Trigonal Ta2CuCo3 from first principles

This crystal was derived from Ta2RuCo3 (R-3m; itself made from TaCo2 by substitution) by replacing Ru by Cu.

Method
Structure relaxed by PBE in the program GPAW. Relaxed separately: the machine-learned potential MACE-MPA-0.

Computing times, on virtual CPUs of a shared server
Method | k-points | One run
PBE (GPAW) | 10×10×10 | 94 s on 6 CPUs
MACE-MPA-0 | n/a | under 1 s on 1 CPU
One run is the wall time to compute the 6-atom cell from scratch, at fixed geometry with those k-points, plus any analysis of its bands, orbitals and charges, which differs between methods.

The density of states is a broadened average over interpolated bands, and can be 20% or more from the value at the Fermi level itself. The properties listed below are for a state with no moment on Co.

Properties
Property | Method and value
Formation energy (eV/atom) | PBE gives −0.111, MACE-MPA-0 gives −0.120
Volume per atom (Å³) | PBE gives 12.95, MACE-MPA-0 gives 12.84
Bulk modulus (GPa) | MACE-MPA-0 gives 225
Density of states at E_F (states/eV per atom) | PBE gives 1.11

It has no band gap in PBE, and the states at the Fermi level are mainly Co d and Ta d.

Stability
At 0 K, MACE-MPA-0 finds no imaginary vibration in a supercell of 48 atoms.

Structure
The crystal is trigonal, R-3m (No. 166, hexagonal axes), with a = 4.828 Å, c = 11.553 Å. Its sites are Co 9e (0, 1/2, 0); Cu 3b (0, 0, 1/2); Ta 6c (0, 0, 0.1264).